Crystal record: Sr3Mn2O5F2 (I4/mmm)

The starting structure is that of Ba3In2O5F2 (I4/mmm), with In replaced by Mn, and Ba replaced by Sr.

Method
VASP relaxed the atoms and the lattice in PBE+U, with PBE PAW potentials (O, F, Mn_pv, Sr_sv), a 520 eV cutoff, Gaussian smearing of 0.05 eV, U = 3.9 eV on Mn d and 4×4×4 k-points along the computed cell's own vectors. r2SCAN was run once at that geometry, with no U, from the same starting spins. The spins are collinear and spin–orbit coupling is left out, so no moment has an orbital part. An atom's moment is the part within a sphere round it, so the atoms' moments needn't add up to the cell's. In a test, such moments on V to Ni lay typically 0.2 to 0.4 μB from measured ordered moments. In a test, a search of spin orders like the one below ended with antiparallel spins for three in four known antiferromagnets, and with parallel ones for seven in eight ferromagnets.

Computing times, on virtual CPUs of a shared Intel Xeon server
Method | k-points | Work | Runs | Total CPU time
PBE+U (VASP) | 4×4×4 | 1 cell of 24 atoms, relaxed | 11 | 8.1 h
r2SCAN (VASP) | 4×4×4 | 1 cell of 24 atoms, fixed geometry | 1 | 1.9 h
A total includes any relaxation, mostly from another method's geometry, and further runs for band edges, spin states, other properties or references, whose cells and meshes can differ.

The PBE+U formation energy is against the pure elements, each relaxed by the same method but with no U on Mn. It includes the fitted corrections of Wang et al. (2021) that the Materials Project uses: −0.687 eV for each O, −0.462 eV for each F and −1.668 eV for each Mn. In a test on known compounds, such values lay typically 0.05 eV per atom from measured enthalpies, and over 0.18 in one case of ten. It doesn't show whether the crystal is stable against other compounds.

Structure
The crystal is tetragonal (I4/mmm). Its 24-atom cell in POSCAR format:
Sr3Mn2O5F2
1.0
3.8425 3.8425 0
-3.8425 3.8425 0
1.9213 -1.9213 11.2372
O F Mn Sr
10 4 4 6
Direct
0.25 0.3529 0.2058
0.75 0.3529 0.2058
0 0 0
0.75 0.6471 0.7942
0.25 0.6471 0.7942
0.75 0.8529 0.2058
0.25 0.8529 0.2058
0.5 0.5 0
0.25 0.1471 0.7942
0.75 0.1471 0.7942
0.5 0.7115 0.423
0.5 0.2885 0.577
0 0.2115 0.423
0 0.7885 0.577
0.5 0.4094 0.8189
0.5 0.5906 0.1811
0 0.9094 0.8189
0 0.0906 0.1811
0.5 0 0
0.5 0.176 0.352
0.5 0.824 0.648
0 0.5 0
0 0.676 0.352
0 0.324 0.648

Spin moments in μB, in the same order of atoms:
PBE+U: 0.00 0.00 0.00 0.00 0.00 0.00 0.00 0.00 0.00 0.00 −0.01 0.01 0.01 −0.01 3.68 −3.68 −3.68 3.68 0.00 0.00 0.00 0.00 0.00 0.00
r2SCAN: 0.00 0.00 0.00 0.00 0.00 0.00 0.00 0.00 0.00 0.00 −0.01 0.01 0.01 −0.01 3.50 −3.50 −3.50 3.50 0.00 0.00 0.00 0.00 0.00 0.00

Results
Net spin moment of the 24-atom cell: PBE+U gives 0.00 μB, r2SCAN gives 0.00 μB
Formation energy: PBE+U gives −2.960 eV/atom
Volume: PBE+U gives 13.83 Å³ per atom

In PBE+U the state given has antiparallel spins that cancel, and a gap at the computed k-points. Its spins started with sizes of 5 μB on Mn. The cell was doubled to hold this order. The crystal was first relaxed from a start with parallel spins, and two other patterns of signs were then tried at that geometry. The lower lay 6 meV per atom of Mn below the first state, so it was relaxed in its turn and is the one given. The first had parallel spins, with a net moment of 16.00 μB for this cell. So small a difference leaves the true order open. The relaxation kept the symmetry of the atoms and their starting spins. Any distortions of under 0.02 Å were then averaged out.